Crystal record: MgYZn2In (F222)

MgYZn2In was derived from MgLaZn2In (I-4m2) by rearranging the Mg and In atoms into a pattern of space group F222, then replacing La by Y.

How was it computed?
r2SCAN: meta-GGA DFT (VASP), gave the structure
PBEsol: plane-wave DFT (VASP), relaxed for itself
MACE-MPA-0: machine-learned potential, relaxed for itself

Computing times, on virtual CPUs of a shared Intel Xeon server
Method | k-points | One run
r2SCAN (VASP) | 5×5×5 | not given
r2SCAN (GPAW) | 5×5×5 | 92 min on 8 CPUs
PBEsol (VASP) | 5×5×5 | not given
MACE-MPA-0 | n/a | under 1 s on 1 CPU
One run is the wall time to compute the 15-atom cell from scratch, at fixed geometry with those k-points, plus any analysis of its bands, orbitals and charges, which differs between methods.

The density of states is a broadened average over interpolated bands, and can be 20% or more from the value at the Fermi level itself.

What does the calculation predict?
Property | Method and value
Formation energy (eV/atom) | r2SCAN gives −0.354, PBEsol gives −0.299, MACE-MPA-0 gives −0.290
Volume per atom (Å³) | r2SCAN gives 20.87, PBEsol gives 20.43, MACE-MPA-0 gives 21.33
Bulk modulus (GPa) | MACE-MPA-0 gives 65
Density of states within 0.4 eV of E_F (states/eV per atom) | r2SCAN gives 0.43, PBEsol gives 0.47

It has no band gap in r2SCAN, and the states at the Fermi level are mainly Y d and Zn p.

What is known of its stability?
At 0 K, MACE-MPA-0 finds no imaginary vibration in a supercell of 60 atoms.

Where are the atoms?
The crystal is orthorhombic (F222). Its primitive cell in POSCAR format:
MgYZn2In
1.0
-4.2558 -4.2558 0
-2.1279 -2.1279 5.7135
-8.5647 4.3089 0
Mg In Zn Y
3 3 6 3
Direct
0.583 0.5 0.8341
0.917 0.5 0.1659
0.75 0.5 0.5
0.25 0.5 0.5
0.0816 0.5 0.8368
0.4184 0.5 0.1632
0.6021 0.7958 0
0.9274 0.794 0.3322
0.2786 0.794 0.6678
0.0536 0.206 0.6678
0.3979 0.2042 0
0.7403 0.206 0.3322
0 0 0
0.333 0 0.334
0.667 0 0.666